Relaxed structures: TiNb2Mo

Films of TiNb2Mo with (110) faces were cut to different thicknesses. Each has the bulk's composition, and bare surfaces. The in-plane lattice was held at the bulk's, and all atoms relaxed.

TiNb2Mo (F-43m), relaxed in PBEsol (GPAW):
{"group": "F-43m", "cell": {"a": 6.405}, "sites": [["Mo", "4d", 0.25, 0.25, 0.75], ["Nb", "4b", 0, 0, 0.5], ["Nb", "4c", 0.25, 0.25, 0.25], ["Ti", "4a", 0, 0, 0]]}

The (110) surface of TiNb2Mo (F-43m), 4.5 Å film, relaxed in r2SCAN (VASP):
8
Lattice="6.4675 0 0 0 4.5732 0 0 0 15.264" pbc="T T F"
Nb 4.862 0 6.526
Nb 0.05 2.287 6.547
Ti 3.193 2.287 6.534
Mo 1.597 0 6.762
Mo 4.831 2.287 8.502
Nb 3.283 0 8.717
Ti 6.426 0 8.73
Nb 1.628 2.287 8.738

The (110) surface of TiNb2Mo (F-43m), 4.5 Å film, relaxed in PBEsol (GPAW):
8
Lattice="6.4046 0 0 0 4.5288 0 0 0 15.264" pbc="T T F"
Nb 4.821 0 6.542
Ti 3.163 2.264 6.534
Nb 0.048 2.264 6.554
Mo 1.575 0 6.762
Mo 4.778 2.264 8.502
Nb 3.25 0 8.71
Ti 6.366 0 8.73
Nb 1.619 2.264 8.722

The (110) surface of TiNb2Mo (F-43m), 4.5 Å film, relaxed in LDA (SIESTA):
8
Lattice="6.3712 0 0 0 4.5051 0 0 0 15.264" pbc="T T F"
Nb 4.792 0 6.54
Nb 0.046 2.253 6.552
Ti 3.149 2.253 6.552
Mo 1.569 0 6.758
Mo 4.755 2.253 8.506
Nb 3.232 0 8.712
Ti 6.335 0 8.712
Nb 1.606 2.253 8.724

The (110) surface of TiNb2Mo (F-43m), 6.8 Å film, relaxed in r2SCAN (VASP):
12
Lattice="6.4675 0 0 0 4.5732 0 0 0 17.528" pbc="T T F"
Nb 4.846 0 6.431
Ti 3.235 2.287 6.533
Mo 1.616 0 6.61
Nb 6.461 2.287 6.586
Nb 3.254 0 8.764
Ti 6.466 0 8.764
Nb 1.608 2.287 8.764
Mo 4.863 2.287 8.764
Mo 1.616 0 10.918
Nb 6.461 2.287 10.942
Ti 3.235 2.287 10.995
Nb 4.846 0 11.097

The (110) surface of TiNb2Mo (F-43m), 6.8 Å film, relaxed in PBEsol (GPAW):
12
Lattice="6.4046 0 0 0 4.5288 0 0 0 17.528" pbc="T T F"
Nb 4.803 0 6.476
Ti 3.197 2.264 6.538
Mo 1.596 0 6.622
Nb 0 2.264 6.593
Nb 3.22 0 8.764
Ti 6.402 0 8.764
Nb 1.598 2.264 8.764
Mo 4.811 2.264 8.764
Mo 1.596 0 10.906
Nb 0 2.264 10.935
Ti 3.197 2.264 10.99
Nb 4.803 0 11.052

The (110) surface of TiNb2Mo (F-43m), 6.8 Å film, relaxed in LDA (SIESTA):
12
Lattice="6.3712 0 0 0 4.5051 0 0 0 17.528" pbc="T T F"
Nb 4.776 0 6.487
Ti 3.18 2.253 6.549
Mo 1.588 0 6.625
Nb 0.002 2.253 6.597
Nb 3.203 0 8.764
Ti 6.37 0 8.764
Nb 1.591 2.253 8.764
Mo 4.785 2.253 8.764
Mo 1.588 0 10.903
Nb 0.002 2.253 10.931
Nb 4.776 0 11.041
Ti 3.18 2.253 10.979

The (110) surface of TiNb2Mo (F-43m), 9.1 Å film, relaxed in r2SCAN (VASP):
16
Lattice="6.4675 0 0 0 4.5732 0 0 0 19.792" pbc="T T F"
Nb 4.856 0 6.459
Ti 3.237 2.287 6.529
Nb 6.454 2.287 6.597
Mo 1.606 0 6.672
Nb 1.604 2.287 8.72
Mo 4.865 2.287 8.717
Nb 3.262 0 8.767
Ti 6.455 0 8.757
Nb 0.028 2.287 11.025
Ti 3.221 2.287 11.035
Mo 1.631 0 11.075
Nb 4.838 0 11.072
Mo 4.84 2.287 13.12
Nb 3.22 0 13.195
Ti 0.003 0 13.263
Nb 1.622 2.287 13.333

The (110) surface of TiNb2Mo (F-43m), 9.1 Å film, relaxed in PBEsol (GPAW):
16
Lattice="6.4046 0 0 0 4.5288 0 0 0 19.792" pbc="T T F"
Nb 4.81 0 6.501
Ti 3.197 2.264 6.546
Nb 6.401 2.264 6.612
Mo 1.588 0 6.685
Nb 1.594 2.264 8.741
Mo 4.813 2.264 8.717
Nb 3.225 0 8.775
Ti 6.395 0 8.761
Nb 0.023 2.264 11.017
Ti 3.193 2.264 11.031
Mo 1.61 0 11.075
Nb 4.796 0 11.051
Mo 4.791 2.264 13.107
Nb 3.199 0 13.18
Ti 6.399 0 13.246
Nb 1.607 2.264 13.291

The (110) surface of TiNb2Mo (F-43m), 9.1 Å film, relaxed in LDA (SIESTA):
16
Lattice="6.3712 0 0 0 4.5051 0 0 0 19.792" pbc="T T F"
Nb 4.781 0 6.513
Ti 3.177 2.253 6.568
Nb 6.367 2.253 6.62
Mo 1.579 0 6.694
Mo 4.789 2.253 8.723
Nb 3.21 0 8.782
Ti 6.366 0 8.761
Nb 1.588 2.253 8.75
Nb 4.774 0 11.042
Nb 0.024 2.253 11.01
Ti 3.18 2.253 11.031
Mo 1.603 0 11.069
Mo 4.764 2.253 13.098
Nb 3.181 0 13.172
Ti 6.363 0 13.224
Nb 1.595 2.253 13.279
